Monoclinic Cu2CdSnS3Te from first principles

Cu2CdSnS3Te was modelled from Ag2CdSnS3Te (Cm) by replacing Ag by Cu.

How was it computed?
r2SCAN: meta-GGA DFT (our DFT code), gave the structure
HSE06: hybrid DFT (VASP), at the r2SCAN geometry
PBEsol: plane-wave DFT (our DFT code), relaxed for itself

Computing times, on virtual CPUs of a shared AMD EPYC server
Method | k-points | One run
r2SCAN (our DFT code) | 7×7×6 | 4.5 min on 1 CPU
PBEsol (our DFT code) | 7×7×6 | 3.1 min on 1 CPU
HSE06 (VASP) | 6×6×6 | not given
One run is the wall time to compute the 8-atom cell from scratch, at fixed geometry with those k-points, plus any analysis of its bands, orbitals and charges, which differs between methods. HSE06 (VASP) takes its exact exchange from every second k-point along each axis.

Spin-orbit coupling is left out of the properties listed below, though the crystal holds Te. The formation energy's elemental references include the S8 molecule.

What does the calculation predict?
Band gap (eV): r2SCAN gives 0.17, HSE06 gives 0.87, PBEsol gives 0.00
Formation energy (eV/atom): r2SCAN gives −0.451, PBEsol gives −0.352
Volume per atom (Å³): r2SCAN gives 23.24, PBEsol gives 22.64
Highest TO phonon at Γ (cm⁻¹): r2SCAN gives 324, PBEsol gives 319

The r2SCAN gap is so narrow that the bands may be crossed or inverted. r2SCAN+SOC in our DFT code has no result, as its electronic state failed the program's own checks.

What is known of its stability?
At 0 K, r2SCAN finds no imaginary vibration at the zone centre.

Where are the atoms?
Monoclinic, Cm (No. 8), with a = 8.129 Å, b = 8.112 Å, c = 6.899 Å, β = 125.2°
S 2a (0.876, 0, 0.749), 4b (0.347, 0.261, 0.197)
Cu 4b (0.000, 0.224, 0.998)
Cd 2a (0.492, 0, 0.455)
Sn 2a (0.971, 0, 0.469)
Te 2a (0.381, 0, 0.769)

Cd has 3 S at 2.56 to 2.57 and 1 Te at 2.78 Å; Cu has 3 S at 2.30 to 2.34 and 1 Te at 2.59 Å; Sn has 3 S at 2.46 to 2.47 and 1 Te at 2.73 Å.